Relaxed structures from a DFT study of Mg on B's site in BN (F-43m)

They can include metastable forms and reference structures, such as a clean host or a free molecule. Learned potentials proposed many of the starting structures, and made any amorphous part.

A periodic cell (B139MgN140, charge -1), relaxed in r2SCAN:
280
Lattice="0 -10.829 -7.2194 10.829 7.2194 0 7.2194 0 10.829" pbc="T T T"
N 2.747 -8.085 -6.311
N 1.053 -9.776 -6.166
N 9.776 -4.661 -6.167
B 3.622 -9.017 -5.403
B 1.816 -7.208 -5.407
B 5.416 -7.221 -5.41
B 7.209 -5.423 -5.404
B 8.999 -3.646 -5.389
B 10.866 -1.778 -5.389
N 2.744 -9.921 -4.472
N 0.908 -8.082 -4.475
N 4.521 -8.119 -4.503
N 2.716 -6.309 -4.509
N 6.311 -6.322 -4.503
N 4.518 -4.511 -4.514
N 8.085 -4.517 -4.474
N 6.319 -2.706 -4.514
N 9.928 -2.709 -4.509
B 1.812 -9.013 -3.598
B 3.613 -7.216 -3.606
B 7.217 -7.224 -3.602
B 1.81 -5.413 -3.611
B 5.414 -5.415 -3.606
B 9.014 -5.424 -3.596
B 3.617 -3.612 -3.614
B 7.208 -3.612 -3.598
B 10.827 -3.609 -3.613
B 9.027 -1.807 -3.614
B 10.833 0.016 -3.597
N 2.71 -8.112 -2.699
N 6.318 -8.123 -2.701
N 4.513 -6.316 -2.706
N 8.117 -6.324 -2.696
N 2.716 -4.518 -2.712
N 6.31 -4.511 -2.699
N 9.923 -4.514 -2.702
N 4.523 -2.712 -2.714
N 8.12 -2.705 -2.704
N 11.729 -2.703 -2.706
N 6.319 -0.903 -2.709
N 9.924 -0.898 -2.704
N 8.121 0.901 -2.708
N 11.732 0.915 -2.698
B 3.608 -9.019 -1.804
B 5.414 -7.216 -1.805
B 3.613 -5.415 -1.805
B 7.217 -5.413 -1.804
B 10.827 -5.415 -1.804
B 1.815 -3.62 -1.813
B 5.416 -3.613 -1.803
B 9.023 -3.609 -1.805
B 12.628 -3.608 -1.81
B 3.624 -1.815 -1.814
B 7.22 -1.804 -1.805
B 10.827 -1.801 -1.807
B 5.415 -0.002 -1.805
B 9.023 0.001 -1.805
B 12.633 0.008 -1.801
B 7.22 1.804 -1.805
B 10.829 1.812 -1.801
N 1.052 -1.053 -1.051
N 4.507 -8.114 -0.908
N 8.123 -8.124 -0.901
N 2.706 -6.311 -0.901
N 6.318 -6.309 -0.909
N 9.926 -6.319 -0.9
N 4.52 -4.519 -0.901
N 8.122 -4.511 -0.901
N 11.729 -4.512 -0.902
N 2.745 -2.744 -0.907
N 6.318 -2.707 -0.901
N 9.925 -2.704 -0.902
N 13.524 -2.704 -0.913
N 4.516 -0.906 -0.904
N 8.12 -0.902 -0.9
N 11.727 -0.897 -0.903
N 6.317 0.9 -0.902
N 9.923 0.904 -0.901
N 8.119 2.703 -0.902
N 11.732 2.709 -0.902
N 9.928 4.508 -0.899
B 5.406 -9.014 -0.01
B 3.606 -7.212 -0.002
B 7.217 -7.208 -0.011
B 5.416 -5.414 -0.003
B 9.025 -5.415 0.001
B 12.633 -5.415 0
B 3.621 -3.621 -0.003
B 7.22 -3.61 0
B 10.828 -3.608 -0.002
B 14.424 -3.605 -0.014
B 1.83 -1.83 -0.036
B 5.414 -1.806 0.001
B 9.023 -1.804 0
B 12.628 -1.8 -0.006
Mg 0.001 0 0.001
B 3.606 -0.003 0.001
B 7.217 -0.001 0.002
B 10.825 0.004 -0.001
B 5.41 1.799 0.002
B 9.021 1.805 0.002
B 12.631 1.81 0.001
B 7.205 3.595 0.005
B 10.827 3.615 0.002
B 8.998 5.389 0.037
N 6.312 -8.084 0.866
N 4.505 -6.306 0.898
N 8.124 -6.314 0.901
N 11.73 -6.319 0.902
N 2.705 -4.511 0.904
N 6.318 -4.511 0.903
N 9.928 -4.51 0.901
N 13.532 -4.512 0.899
N 4.516 -2.709 0.904
N 8.122 -2.707 0.903
N 11.729 -2.704 0.899
N 15.303 -2.7 0.864
N 2.71 -0.901 0.902
N 6.317 -0.904 0.905
N 9.925 -0.901 0.903
N 13.524 -0.893 0.895
N 4.513 0.9 0.907
N 8.118 0.9 0.906
N 11.726 0.906 0.902
N 6.306 2.695 0.906
N 9.92 2.705 0.907
N 8.083 4.473 0.909
N 11.726 4.51 0.901
B 7.183 -8.999 1.78
B 5.405 -7.206 1.795
B 9.022 -7.224 1.808
B 7.22 -5.415 1.804
B 10.83 -5.415 1.803
B 5.414 -3.609 1.806
B 9.025 -3.61 1.804
B 12.635 -3.608 1.802
B 16.218 -3.573 1.778
B 3.606 -1.802 1.803
B 7.219 -1.806 1.806
B 10.829 -1.804 1.803
B 14.426 -1.793 1.793
B 1.83 0.037 1.832
B 5.412 -0.003 1.808
B 9.023 0 1.806
B 12.628 0.007 1.802
B 7.213 1.799 1.81
B 10.824 1.808 1.806
B 14.432 1.811 1.804
B 9.012 3.597 1.817
B 12.626 3.616 1.802
B 10.79 5.39 1.832
N 6.168 -9.778 2.557
N 8.12 -8.119 2.709
N 6.315 -6.312 2.703
N 9.931 -6.314 2.705
N 4.51 -4.51 2.707
N 8.124 -4.512 2.706
N 11.733 -4.511 2.704
N 15.338 -4.509 2.709
N 6.319 -2.709 2.708
N 9.928 -2.707 2.706
N 13.534 -2.703 2.701
N 4.515 -0.905 2.712
N 8.122 -0.904 2.709
N 11.73 -0.9 2.705
N 15.304 -0.863 2.699
N 6.315 0.897 2.713
N 9.924 0.901 2.71
N 13.523 0.915 2.706
N 8.114 2.696 2.717
N 11.726 2.708 2.71
N 9.918 4.475 2.747
N 13.532 4.514 2.707
N 11.727 6.32 2.712
B 9.051 -8.999 3.647
B 7.22 -7.223 3.607
B 10.845 -7.207 3.614
B 5.414 -5.414 3.608
B 9.028 -5.417 3.607
B 12.641 -5.411 3.61
B 7.221 -3.612 3.609
B 10.834 -3.611 3.606
B 14.444 -3.608 3.608
B 5.414 -1.807 3.611
B 9.025 -1.807 3.61
B 12.637 -1.804 3.605
B 16.219 -1.778 3.571
B 3.622 0.004 3.626
B 7.219 -0.003 3.614
B 10.829 0 3.61
B 14.426 0.016 3.603
B 5.418 1.804 3.618
B 9.021 1.799 3.617
B 12.628 1.811 3.608
B 10.822 3.597 3.626
B 14.435 3.612 3.608
B 12.628 5.419 3.608
N 8.126 -6.316 4.51
N 11.745 -6.308 4.513
N 6.317 -4.512 4.51
N 9.932 -4.514 4.508
N 13.538 -4.511 4.513
N 4.511 -2.708 4.511
N 8.125 -2.71 4.51
N 11.735 -2.708 4.507
N 15.339 -2.709 4.507
N 6.318 -0.906 4.514
N 9.929 -0.905 4.511
N 13.536 -0.899 4.507
N 17.149 -0.898 4.508
N 4.522 0.903 4.526
N 8.121 0.897 4.516
N 11.731 0.902 4.512
N 15.339 0.908 4.511
N 9.925 2.694 4.525
N 13.534 2.709 4.513
N 11.73 4.51 4.518
N 13.537 6.316 4.516
B 7.221 -5.42 5.409
B 10.837 -5.412 5.414
B 5.414 -3.609 5.414
B 9.029 -3.616 5.409
B 12.64 -3.609 5.412
B 7.221 -1.808 5.416
B 10.836 -1.808 5.409
B 14.445 -1.808 5.407
B 5.419 -0.001 5.422
B 9.026 -0.005 5.418
B 12.64 -0.001 5.409
B 16.248 -0.002 5.409
B 7.22 1.802 5.42
B 10.828 1.799 5.421
B 14.44 1.807 5.414
B 9.023 3.603 5.421
B 12.633 3.611 5.417
B 14.438 5.414 5.415
N 8.125 -4.523 6.305
N 6.317 -2.711 6.313
N 9.936 -2.715 6.305
N 8.126 -0.909 6.315
N 11.744 -0.904 6.305
N 15.343 -0.903 6.313
N 6.318 0.903 6.319
N 9.93 0.897 6.317
N 13.538 0.903 6.315
N 17.145 0.906 6.317
N 11.732 2.705 6.319
N 15.341 2.709 6.317
N 13.536 4.512 6.319
N 15.339 6.316 6.315
B 7.224 -3.625 7.205
B 9.036 -1.817 7.207
B 12.641 -1.807 7.213
B 7.221 -0.002 7.225
B 10.845 -0.007 7.207
B 14.442 -0.002 7.216
B 9.021 1.797 7.226
B 12.636 1.804 7.22
B 16.243 1.806 7.219
B 10.827 3.606 7.222
B 14.441 3.612 7.222
B 16.248 5.418 7.223
N 8.129 -2.746 8.083
N 6.32 -0.901 8.118
N 9.966 -0.911 8.084
N 8.12 0.897 8.12
N 11.737 0.901 8.12
N 9.926 2.703 8.124
N 13.538 2.707 8.121
N 17.145 2.705 8.12
N 15.343 4.514 8.124
B 7.257 -1.832 8.999
B 9.051 -0.039 9
B 10.827 1.799 9.029
B 12.635 3.609 9.024
B 16.247 3.613 9.028
B 14.442 5.419 9.027
N 9.932 0.898 9.93
N 11.735 2.707 9.926
N 13.534 4.51 9.925

A periodic cell (B139MgN140, charge +1, atomic moments summing to 1.6 μB), relaxed in r2SCAN:
280
Lattice="0 -10.829 -7.2194 10.829 7.2194 0 7.2194 0 10.829" pbc="T T T"
N 2.744 -8.087 -6.31
N 1.062 -9.768 -6.161
N 9.776 -4.671 -6.163
B 3.623 -9.018 -5.407
B 1.813 -7.204 -5.411
B 5.415 -7.22 -5.414
B 7.207 -5.422 -5.409
B 8.996 -3.627 -5.39
B 10.846 -1.772 -5.389
N 2.742 -9.918 -4.477
N 0.912 -8.085 -4.48
N 4.52 -8.119 -4.506
N 2.716 -6.309 -4.511
N 6.313 -6.322 -4.506
N 4.517 -4.511 -4.515
N 8.092 -4.521 -4.482
N 6.32 -2.707 -4.516
N 9.929 -2.707 -4.511
B 1.81 -9.016 -3.597
B 3.611 -7.217 -3.609
B 7.218 -7.224 -3.605
B 1.805 -5.414 -3.612
B 5.413 -5.413 -3.609
B 9.016 -5.424 -3.595
B 3.614 -3.61 -3.616
B 7.207 -3.606 -3.599
B 10.826 -3.61 -3.609
B 9.022 -1.802 -3.611
B 10.825 0.016 -3.598
N 2.711 -8.114 -2.702
N 6.319 -8.124 -2.704
N 4.514 -6.315 -2.709
N 8.119 -6.323 -2.699
N 2.715 -4.518 -2.714
N 6.313 -4.511 -2.704
N 9.925 -4.513 -2.706
N 4.523 -2.712 -2.715
N 8.12 -2.705 -2.707
N 11.731 -2.704 -2.709
N 6.319 -0.903 -2.711
N 9.925 -0.898 -2.707
N 8.121 0.901 -2.71
N 11.733 0.913 -2.701
B 3.609 -9.023 -1.805
B 5.415 -7.216 -1.808
B 3.611 -5.416 -1.806
B 7.218 -5.411 -1.804
B 10.828 -5.417 -1.804
B 1.811 -3.624 -1.814
B 5.416 -3.61 -1.803
B 9.023 -3.608 -1.805
B 12.629 -3.611 -1.809
B 3.625 -1.813 -1.815
B 7.22 -1.803 -1.805
B 10.825 -1.802 -1.806
B 5.416 -0.001 -1.808
B 9.02 0.001 -1.805
B 12.631 0.005 -1.802
B 7.218 1.803 -1.808
B 10.824 1.809 -1.803
N 1.062 -1.065 -1.062
N 4.508 -8.114 -0.91
N 8.124 -8.123 -0.902
N 2.706 -6.312 -0.903
N 6.318 -6.309 -0.912
N 9.927 -6.318 -0.902
N 4.519 -4.518 -0.906
N 8.123 -4.511 -0.904
N 11.73 -4.512 -0.905
N 2.743 -2.743 -0.914
N 6.318 -2.707 -0.903
N 9.926 -2.705 -0.905
N 13.527 -2.704 -0.913
N 4.515 -0.906 -0.906
N 8.121 -0.902 -0.903
N 11.728 -0.898 -0.905
N 6.316 0.9 -0.904
N 9.924 0.904 -0.903
N 8.119 2.703 -0.904
N 11.732 2.708 -0.904
N 9.928 4.507 -0.903
B 5.407 -9.016 -0.014
B 3.605 -7.214 -0.003
B 7.221 -7.206 -0.014
B 5.417 -5.413 -0.002
B 9.027 -5.413 -0.001
B 12.632 -5.415 -0.002
B 3.621 -3.622 0.003
B 7.22 -3.609 -0.001
B 10.829 -3.608 -0.003
B 14.423 -3.61 -0.016
B 1.832 -1.837 -0.018
B 5.416 -1.806 0.001
B 9.023 -1.804 -0.001
B 12.627 -1.802 -0.006
Mg 0.003 0 -0.003
B 3.611 -0.002 -0.001
B 7.218 -0.001 0
B 10.825 0.003 -0.001
B 5.411 1.8 -0.002
B 9.02 1.803 0
B 12.631 1.807 0.001
B 7.204 3.594 -0.002
B 10.825 3.607 0.001
B 8.992 5.385 0.02
N 6.311 -8.084 0.865
N 4.507 -6.306 0.896
N 8.125 -6.313 0.899
N 11.732 -6.317 0.9
N 2.706 -4.511 0.902
N 6.318 -4.511 0.901
N 9.928 -4.51 0.899
N 13.535 -4.512 0.898
N 4.515 -2.71 0.903
N 8.122 -2.707 0.901
N 11.731 -2.705 0.898
N 15.307 -2.699 0.866
N 2.71 -0.902 0.9
N 6.317 -0.904 0.903
N 9.926 -0.902 0.9
N 13.527 -0.894 0.894
N 4.512 0.9 0.904
N 8.12 0.9 0.903
N 11.727 0.906 0.9
N 6.308 2.697 0.903
N 9.922 2.705 0.904
N 8.088 4.475 0.909
N 11.729 4.508 0.9
B 7.192 -8.993 1.772
B 5.405 -7.203 1.794
B 9.026 -7.217 1.801
B 7.221 -5.413 1.802
B 10.83 -5.412 1.8
B 5.415 -3.61 1.806
B 9.025 -3.609 1.802
B 12.633 -3.608 1.799
B 16.215 -3.584 1.773
B 3.61 -1.808 1.807
B 7.22 -1.806 1.805
B 10.828 -1.804 1.802
B 14.423 -1.794 1.793
B 1.832 0.019 1.835
B 5.414 -0.004 1.807
B 9.023 -0.001 1.804
B 12.627 0.006 1.802
B 7.214 1.797 1.807
B 10.825 1.804 1.807
B 14.433 1.81 1.805
B 9.013 3.593 1.815
B 12.63 3.609 1.808
B 10.801 5.381 1.838
N 6.17 -9.773 2.553
N 8.122 -8.117 2.706
N 6.316 -6.313 2.703
N 9.931 -6.314 2.704
N 4.511 -4.511 2.706
N 8.124 -4.512 2.705
N 11.735 -4.511 2.703
N 15.341 -4.509 2.707
N 6.319 -2.709 2.707
N 9.928 -2.707 2.705
N 13.536 -2.704 2.701
N 4.514 -0.905 2.71
N 8.123 -0.904 2.706
N 11.731 -0.901 2.704
N 15.306 -0.864 2.697
N 6.316 0.898 2.71
N 9.925 0.901 2.708
N 13.526 0.914 2.705
N 8.116 2.695 2.714
N 11.728 2.707 2.71
N 9.919 4.473 2.745
N 13.534 4.513 2.707
N 11.729 6.318 2.71
B 9.053 -8.992 3.626
B 7.219 -7.216 3.605
B 10.845 -7.204 3.605
B 5.412 -5.412 3.607
B 9.026 -5.413 3.604
B 12.638 -5.41 3.605
B 7.221 -3.611 3.607
B 10.832 -3.609 3.604
B 14.439 -3.606 3.605
B 5.416 -1.809 3.61
B 9.025 -1.806 3.607
B 12.635 -1.802 3.604
B 16.213 -1.772 3.577
B 3.623 -0.003 3.624
B 7.22 -0.005 3.611
B 10.829 0 3.608
B 14.424 0.017 3.604
B 5.419 1.802 3.614
B 9.023 1.797 3.615
B 12.629 1.809 3.609
B 10.826 3.594 3.626
B 14.437 3.609 3.609
B 12.633 5.412 3.612
N 8.126 -6.316 4.509
N 11.743 -6.309 4.512
N 6.318 -4.513 4.509
N 9.931 -4.513 4.507
N 13.54 -4.511 4.511
N 4.512 -2.709 4.511
N 8.124 -2.71 4.509
N 11.736 -2.708 4.506
N 15.342 -2.708 4.505
N 6.318 -0.906 4.513
N 9.929 -0.904 4.51
N 13.537 -0.9 4.507
N 17.149 -0.897 4.507
N 4.521 0.903 4.522
N 8.122 0.897 4.514
N 11.732 0.902 4.511
N 15.339 0.907 4.51
N 9.927 2.695 4.522
N 13.535 2.709 4.512
N 11.732 4.509 4.516
N 13.538 6.316 4.514
B 7.217 -5.417 5.408
B 10.834 -5.409 5.41
B 5.412 -3.611 5.411
B 9.026 -3.614 5.405
B 12.636 -3.607 5.41
B 7.22 -1.809 5.411
B 10.835 -1.806 5.405
B 14.44 -1.802 5.409
B 5.418 -0.003 5.418
B 9.027 -0.004 5.413
B 12.638 0.002 5.408
B 16.241 0.003 5.411
B 7.222 1.802 5.416
B 10.83 1.8 5.418
B 14.438 1.808 5.413
B 9.025 3.604 5.419
B 12.634 3.61 5.416
B 14.438 5.411 5.414
N 8.125 -4.521 6.306
N 6.317 -2.711 6.312
N 9.935 -2.714 6.305
N 8.126 -0.908 6.314
N 11.742 -0.904 6.305
N 15.343 -0.902 6.312
N 6.318 0.903 6.317
N 9.931 0.898 6.316
N 13.539 0.903 6.314
N 17.145 0.905 6.317
N 11.733 2.706 6.318
N 15.341 2.709 6.316
N 13.537 4.512 6.318
N 15.34 6.316 6.314
B 7.215 -3.625 7.202
B 9.033 -1.815 7.201
B 12.639 -1.803 7.212
B 7.221 -0.003 7.216
B 10.845 0 7.204
B 14.438 0.001 7.216
B 9.026 1.803 7.218
B 12.636 1.806 7.218
B 16.239 1.806 7.217
B 10.83 3.609 7.218
B 14.438 3.61 7.218
B 16.243 5.413 7.216
N 8.132 -2.744 8.085
N 6.321 -0.901 8.117
N 9.963 -0.914 8.085
N 8.121 0.899 8.119
N 11.736 0.902 8.119
N 9.927 2.706 8.121
N 13.538 2.707 8.12
N 17.144 2.705 8.118
N 15.343 4.513 8.121
B 7.235 -1.837 8.992
B 9.053 -0.019 8.992
B 10.832 1.806 9.021
B 12.634 3.61 9.019
B 16.239 3.607 9.022
B 14.438 5.415 9.021
N 9.931 0.9 9.927
N 11.735 2.709 9.924
N 13.536 4.511 9.924

A periodic cell (B139MgN140, atomic moments summing to 0.8 μB), relaxed in r2SCAN:
280
Lattice="0 -10.829 -7.2194 10.829 7.2194 0 7.2194 0 10.829" pbc="T T T"
N 2.749 -8.083 -6.309
N 1.067 -9.769 -6.163
N 9.78 -4.662 -6.171
B 3.624 -9.017 -5.403
B 1.814 -7.205 -5.408
B 5.416 -7.22 -5.41
B 7.207 -5.423 -5.405
B 8.995 -3.643 -5.391
B 10.846 -1.778 -5.391
N 2.744 -9.919 -4.474
N 0.912 -8.087 -4.481
N 4.521 -8.118 -4.503
N 2.716 -6.309 -4.509
N 6.311 -6.322 -4.504
N 4.517 -4.511 -4.513
N 8.087 -4.517 -4.477
N 6.318 -2.706 -4.514
N 9.929 -2.709 -4.512
B 1.811 -9.016 -3.597
B 3.612 -7.217 -3.606
B 7.217 -7.224 -3.602
B 1.806 -5.413 -3.61
B 5.413 -5.415 -3.606
B 9.015 -5.424 -3.596
B 3.615 -3.611 -3.613
B 7.207 -3.612 -3.598
B 10.826 -3.61 -3.612
B 9.024 -1.806 -3.613
B 10.826 0.015 -3.598
N 2.71 -8.114 -2.7
N 6.318 -8.124 -2.701
N 4.513 -6.316 -2.706
N 8.118 -6.323 -2.697
N 2.715 -4.518 -2.712
N 6.311 -4.512 -2.7
N 9.924 -4.513 -2.704
N 4.523 -2.712 -2.713
N 8.121 -2.706 -2.705
N 11.73 -2.704 -2.707
N 6.319 -0.903 -2.709
N 9.925 -0.899 -2.706
N 8.121 0.901 -2.709
N 11.733 0.912 -2.7
B 3.608 -9.022 -1.803
B 5.414 -7.217 -1.805
B 3.612 -5.417 -1.804
B 7.217 -5.413 -1.803
B 10.828 -5.415 -1.804
B 1.813 -3.623 -1.811
B 5.417 -3.612 -1.802
B 9.024 -3.609 -1.805
B 12.629 -3.609 -1.808
B 3.626 -1.814 -1.813
B 7.221 -1.804 -1.804
B 10.826 -1.802 -1.806
B 5.417 -0.001 -1.806
B 9.021 0.001 -1.804
B 12.632 0.005 -1.801
B 7.219 1.804 -1.805
B 10.825 1.81 -1.801
N 1.066 -1.06 -1.054
N 4.508 -8.114 -0.907
N 8.123 -8.124 -0.9
N 2.706 -6.312 -0.901
N 6.318 -6.309 -0.909
N 9.927 -6.318 -0.9
N 4.52 -4.519 -0.902
N 8.123 -4.511 -0.901
N 11.73 -4.511 -0.902
N 2.746 -2.744 -0.909
N 6.319 -2.707 -0.901
N 9.926 -2.705 -0.902
N 13.526 -2.705 -0.911
N 4.517 -0.906 -0.904
N 8.121 -0.901 -0.9
N 11.727 -0.898 -0.904
N 6.317 0.901 -0.902
N 9.924 0.904 -0.901
N 8.119 2.703 -0.902
N 11.732 2.708 -0.903
N 9.928 4.509 -0.898
B 5.405 -9.015 -0.009
B 3.605 -7.214 -0.001
B 7.217 -7.207 -0.01
B 5.417 -5.414 -0.001
B 9.025 -5.414 0.001
B 12.633 -5.414 0.001
B 3.623 -3.623 0.002
B 7.221 -3.61 0.001
B 10.828 -3.608 -0.001
B 14.424 -3.606 -0.012
B 1.834 -1.837 -0.023
B 5.417 -1.806 0.002
B 9.024 -1.804 0.001
B 12.628 -1.801 -0.004
Mg 0.005 0 0.001
B 3.611 -0.002 0.001
B 7.218 -0.001 0.002
B 10.825 0.003 0
B 5.411 1.8 0.002
B 9.02 1.805 0.002
B 12.631 1.808 0.002
B 7.204 3.595 0.005
B 10.825 3.612 0.003
B 8.992 5.388 0.038
N 6.312 -8.084 0.869
N 4.506 -6.306 0.899
N 8.124 -6.313 0.902
N 11.731 -6.316 0.902
N 2.706 -4.511 0.904
N 6.319 -4.511 0.903
N 9.928 -4.509 0.902
N 13.533 -4.511 0.901
N 4.517 -2.71 0.905
N 8.123 -2.707 0.903
N 11.73 -2.704 0.901
N 15.305 -2.7 0.869
N 2.713 -0.903 0.903
N 6.318 -0.904 0.905
N 9.926 -0.901 0.903
N 13.525 -0.894 0.896
N 4.513 0.9 0.907
N 8.119 0.9 0.905
N 11.726 0.906 0.902
N 6.306 2.695 0.905
N 9.921 2.705 0.906
N 8.083 4.473 0.909
N 11.729 4.509 0.901
B 7.183 -8.996 1.779
B 5.404 -7.205 1.796
B 9.024 -7.219 1.807
B 7.22 -5.414 1.805
B 10.83 -5.412 1.803
B 5.416 -3.61 1.807
B 9.025 -3.609 1.805
B 12.633 -3.607 1.803
B 16.214 -3.575 1.782
B 3.61 -1.807 1.807
B 7.221 -1.806 1.807
B 10.828 -1.803 1.804
B 14.424 -1.793 1.795
B 1.832 0.022 1.835
B 5.415 -0.003 1.809
B 9.023 0 1.807
B 12.627 0.007 1.803
B 7.214 1.799 1.81
B 10.825 1.807 1.807
B 14.433 1.81 1.805
B 9.012 3.596 1.817
B 12.628 3.612 1.805
B 10.79 5.387 1.833
N 6.171 -9.776 2.562
N 8.123 -8.117 2.711
N 6.316 -6.313 2.706
N 9.931 -6.313 2.706
N 4.511 -4.51 2.708
N 8.124 -4.511 2.707
N 11.733 -4.51 2.705
N 15.338 -4.509 2.711
N 6.319 -2.709 2.709
N 9.928 -2.706 2.707
N 13.533 -2.703 2.703
N 4.516 -0.905 2.712
N 8.122 -0.903 2.709
N 11.73 -0.9 2.706
N 15.304 -0.863 2.701
N 6.317 0.898 2.713
N 9.925 0.901 2.71
N 13.524 0.915 2.706
N 8.115 2.696 2.716
N 11.727 2.707 2.711
N 9.92 4.475 2.745
N 13.534 4.514 2.708
N 11.729 6.32 2.71
B 9.055 -8.992 3.635
B 7.219 -7.219 3.608
B 10.846 -7.204 3.61
B 5.413 -5.413 3.609
B 9.027 -5.414 3.608
B 12.639 -5.41 3.609
B 7.221 -3.611 3.61
B 10.832 -3.609 3.607
B 14.44 -3.607 3.608
B 5.416 -1.808 3.612
B 9.025 -1.806 3.61
B 12.635 -1.802 3.606
B 16.212 -1.776 3.572
B 3.624 -0.001 3.627
B 7.219 -0.004 3.615
B 10.829 0 3.61
B 14.424 0.017 3.604
B 5.419 1.803 3.618
B 9.022 1.799 3.617
B 12.628 1.81 3.61
B 10.823 3.596 3.626
B 14.436 3.611 3.61
B 12.63 5.416 3.61
N 8.126 -6.315 4.512
N 11.743 -6.307 4.514
N 6.317 -4.511 4.512
N 9.931 -4.512 4.509
N 13.537 -4.511 4.514
N 4.512 -2.708 4.513
N 8.124 -2.71 4.512
N 11.735 -2.707 4.508
N 15.339 -2.708 4.507
N 6.318 -0.906 4.515
N 9.928 -0.904 4.512
N 13.536 -0.899 4.508
N 17.148 -0.897 4.509
N 4.521 0.903 4.525
N 8.122 0.897 4.517
N 11.731 0.903 4.513
N 15.339 0.909 4.512
N 9.926 2.695 4.525
N 13.535 2.71 4.514
N 11.731 4.511 4.518
N 13.538 6.316 4.516
B 7.218 -5.417 5.411
B 10.835 -5.41 5.413
B 5.413 -3.609 5.415
B 9.027 -3.613 5.409
B 12.637 -3.608 5.412
B 7.221 -1.807 5.415
B 10.835 -1.805 5.408
B 14.442 -1.806 5.408
B 5.418 -0.001 5.422
B 9.025 -0.003 5.417
B 12.639 0.001 5.409
B 16.243 0.001 5.41
B 7.22 1.802 5.42
B 10.828 1.8 5.42
B 14.438 1.808 5.414
B 9.023 3.604 5.421
B 12.634 3.611 5.417
B 14.438 5.414 5.417
N 8.125 -4.519 6.309
N 6.318 -2.709 6.316
N 9.935 -2.713 6.308
N 8.126 -0.907 6.317
N 11.742 -0.903 6.307
N 15.343 -0.903 6.313
N 6.318 0.903 6.321
N 9.93 0.898 6.319
N 13.539 0.904 6.316
N 17.145 0.906 6.318
N 11.733 2.707 6.32
N 15.341 2.71 6.318
N 13.537 4.513 6.32
N 15.34 6.316 6.317
B 7.217 -3.622 7.207
B 9.034 -1.814 7.206
B 12.64 -1.804 7.213
B 7.221 -0.001 7.224
B 10.845 -0.001 7.207
B 14.44 0 7.216
B 9.023 1.801 7.224
B 12.636 1.806 7.22
B 16.24 1.806 7.219
B 10.828 3.608 7.221
B 14.44 3.612 7.222
B 16.244 5.417 7.223
N 8.132 -2.74 8.091
N 6.321 -0.9 8.123
N 9.966 -0.912 8.088
N 8.121 0.898 8.123
N 11.738 0.902 8.121
N 9.927 2.705 8.125
N 13.539 2.708 8.122
N 17.145 2.706 8.121
N 15.342 4.514 8.125
B 7.237 -1.831 9.001
B 9.053 -0.025 8.997
B 10.831 1.805 9.025
B 12.635 3.611 9.023
B 16.242 3.612 9.028
B 14.44 5.419 9.028
N 9.934 0.901 9.93
N 11.736 2.709 9.926
N 13.534 4.511 9.926

A periodic cell (B63MgN64, charge +1, net moment 2 μB), relaxed in HSE06:
128
Lattice="-7.2194 0 7.2194 0 7.2194 7.2194 -7.2194 7.2194 0" pbc="T T T"
B -3.61 3.609 0
Mg -7.219 7.219 0.022
B -3.614 1.809 1.807
B -5.41 3.604 1.807
B -1.809 3.615 1.807
B -3.605 5.409 1.807
N -2.707 2.707 2.705
N -4.512 4.511 2.705
N -6.318 6.317 2.707
N -8.121 8.121 2.706
B -3.615 0.01 3.613
B -5.414 1.805 3.61
B -1.811 1.81 3.615
B -7.21 3.603 3.614
B -3.609 3.609 3.61
B -0.009 3.615 3.614
B -9.027 5.41 3.622
B -5.408 5.408 3.615
B -1.805 5.414 3.61
B -7.219 7.219 3.615
B -3.605 7.208 3.613
B -5.411 9.028 3.621
N -4.512 2.707 4.51
N -6.316 4.513 4.511
N -2.707 4.512 4.511
N -8.122 6.316 4.509
N -4.513 6.316 4.511
N -9.926 8.122 4.511
N -6.316 8.122 4.509
N -8.123 9.925 4.511
B -3.609 1.807 5.41
B -9.028 3.617 5.412
B -5.413 3.611 5.41
B -1.807 3.607 5.41
B -10.821 5.41 5.412
B -7.219 5.414 5.417
B -3.611 5.412 5.41
B -9.024 7.219 5.416
B -5.415 7.218 5.417
B -7.22 9.023 5.417
B -3.618 9.028 5.412
B -5.411 10.821 5.412
N -6.319 2.709 6.317
N -8.121 4.512 6.315
N -4.513 4.513 6.313
N -9.927 6.316 6.315
N -6.317 6.316 6.315
N -2.708 6.318 6.317
N -11.73 8.12 6.317
N -8.122 8.121 6.314
N -4.512 8.121 6.315
N -9.925 9.924 6.313
N -6.317 9.926 6.315
N -8.12 11.729 6.317
B -5.382 1.837 7.213
B -7.219 3.614 7.22
B -3.61 3.609 7.2
B -9.023 5.415 7.22
B -5.416 5.416 7.219
B -1.837 5.381 7.213
B -10.825 7.218 7.22
B -7.219 7.219 7.22
B -3.614 7.219 7.22
B -9.022 9.021 7.219
B -5.415 9.022 7.22
B -7.219 10.823 7.219
N -8.121 2.711 8.119
N -9.926 4.513 8.12
N -6.315 4.512 8.121
N -11.729 6.317 8.118
N -8.122 6.317 8.12
N -4.512 6.315 8.121
N -9.927 8.123 8.121
N -6.317 8.121 8.12
N -2.71 8.121 8.118
N -8.123 9.926 8.121
N -4.512 9.925 8.12
N -11.707 9.951 8.131
N -9.951 11.706 8.131
N -6.318 11.727 8.119
N -13.362 8.296 8.299
N -8.296 13.361 8.299
B -5.412 3.622 9.028
B -7.22 5.417 9.024
B -3.623 5.412 9.028
B -9.022 7.218 9.024
B -5.417 7.219 9.024
B -10.816 9.026 9.028
B -7.218 9.021 9.024
B -9.026 10.816 9.028
B -7.219 1.844 9.057
B -12.596 7.215 9.056
B -1.842 7.222 9.056
B -7.219 12.594 9.057
N -8.123 4.513 9.924
N -9.925 6.315 9.924
N -6.316 6.316 9.925
N -11.706 8.129 9.95
N -8.122 8.122 9.925
N -4.513 8.123 9.924
N -9.927 9.926 9.925
N -6.316 9.925 9.924
N -11.731 11.731 9.925
N -9.952 13.527 9.95
N -13.529 9.952 9.95
N -8.129 11.705 9.95
B -5.412 5.412 10.821
B -7.22 7.219 10.828
B -9.026 9.025 10.821
B -10.829 10.828 10.83
N -8.119 6.318 11.729
N -9.95 8.127 11.707
N -6.319 8.119 11.729
N -11.732 9.926 11.729
N -8.127 9.949 11.707
N -13.531 11.707 11.706
N -9.926 11.731 11.729
N -11.708 13.53 11.707
B -9.047 7.237 12.607
B -7.24 9.047 12.606
B -14.418 12.609 12.607
B -12.611 14.42 12.607
N -8.269 8.27 13.396
N -13.389 13.387 13.396
N -9.952 9.952 13.531
N -11.706 11.706 13.531
B -9.055 9.056 14.413
B -12.603 12.601 14.414
